Relaxed structures: KNdTe2

Films of KNdTe2 with (11-20) faces were cut to different thicknesses. Each has the bulk's composition, and bare surfaces. The in-plane lattice was held at the bulk's, and all atoms relaxed.

KNdTe2 (R-3m), spin-polarized, relaxed in PBEsol (VASP):
{"group": "R-3m", "cell": {"a": 4.545, "c": 24.249}, "sites": [["K", "3b", 0, 0, 0.5], ["Nd", "3a", 0, 0, 0], ["Te", "6c", 0, 0, 0.2622]]}

The (11-20) surface of KNdTe2 (R-3m), 4.6 Å film, spin-polarized, relaxed in PBEsol (VASP):
8
Lattice="8.4987 0.0233 0 -2.4513 7.4811 0 0 0 15.2827" pbc="T T F"
K 4.249 0.012 6.447
Te 1.212 2.108 6.371
Te 4.836 5.396 6.371
Nd -1.226 3.741 7.171
Nd 0 0 8.112
K 3.024 3.752 8.835
Te 6.062 1.656 8.912
Te -0.014 5.849 8.912
